Relaxed structures: WMoCo6

Hydrostatic pressure was applied to WMoCo6. The atoms and the lattice relaxed at each pressure.

WMoCo6 (P-6m2), at 5 GPa, spin-polarized, relaxed in PBE (VASP):
{"group": "P-6m2", "cell": {"a": 5.072, "c": 4.063}, "sites": [["Co", "3j", 0.1709, 0.3418, 0], ["Co", "3k", 0.0104, 0.5052, 0.5], ["Mo", "1b", 0, 0, 0.5], ["W", "1e", "2/3", "1/3", 0]]}

WMoCo6 (P-6m2), at 5 GPa, spin-polarized, relaxed in r2SCAN (VASP) (doubtful):
{"group": "P-6m2", "cell": {"a": 5.019, "c": 4.076}, "sites": [["Co", "3j", 0.1706, 0.3413, 0], ["Co", "3k", 0.0086, 0.5043, 0.5], ["Mo", "1b", 0, 0, 0.5], ["W", "1e", "2/3", "1/3", 0]]}

WMoCo6 (P-6m2), at 10 GPa, spin-polarized, relaxed in PBE (VASP):
{"group": "P-6m2", "cell": {"a": 5.044, "c": 4.042}, "sites": [["Co", "3j", 0.171, 0.3419, 0], ["Co", "3k", 0.0106, 0.5053, 0.5], ["Mo", "1b", 0, 0, 0.5], ["W", "1e", "2/3", "1/3", 0]]}

WMoCo6 (P-6m2), at 10 GPa, spin-polarized, relaxed in r2SCAN (VASP) (doubtful):
{"group": "P-6m2", "cell": {"a": 4.995, "c": 4.04}, "sites": [["Co", "3j", 0.1709, 0.3418, 0], ["Co", "3k", 0.0094, 0.5047, 0.5], ["Mo", "1b", 0, 0, 0.5], ["W", "1e", "2/3", "1/3", 0]]}

WMoCo6 (P-6m2), at 15 GPa, spin-polarized, relaxed in PBE (VASP):
{"group": "P-6m2", "cell": {"a": 5.018, "c": 4.022}, "sites": [["Co", "3j", 0.171, 0.3421, 0], ["Co", "3k", 0.0108, 0.5054, 0.5], ["Mo", "1b", 0, 0, 0.5], ["W", "1e", "2/3", "1/3", 0]]}

WMoCo6 (P-6m2), at 15 GPa, spin-polarized, relaxed in r2SCAN (VASP) (doubtful):
{"group": "P-6m2", "cell": {"a": 4.973, "c": 4.011}, "sites": [["Co", "3j", 0.1711, 0.3421, 0], ["Co", "3k", 0.01, 0.505, 0.5], ["Mo", "1b", 0, 0, 0.5], ["W", "1e", "2/3", "1/3", 0]]}

WMoCo6 (P-6m2), at 20 GPa, spin-polarized, relaxed in PBE (VASP):
{"group": "P-6m2", "cell": {"a": 4.993, "c": 4.003}, "sites": [["Co", "3j", 0.1711, 0.3422, 0], ["Co", "3k", 0.011, 0.5055, 0.5], ["Mo", "1b", 0, 0, 0.5], ["W", "1e", "2/3", "1/3", 0]]}

WMoCo6 (P-6m2), at 20 GPa, spin-polarized, relaxed in r2SCAN (VASP) (doubtful):
{"group": "P-6m2", "cell": {"a": 4.951, "c": 3.989}, "sites": [["Co", "3j", 0.1712, 0.3423, 0], ["Co", "3k", 0.0104, 0.5052, 0.5], ["Mo", "1b", 0, 0, 0.5], ["W", "1e", "2/3", "1/3", 0]]}
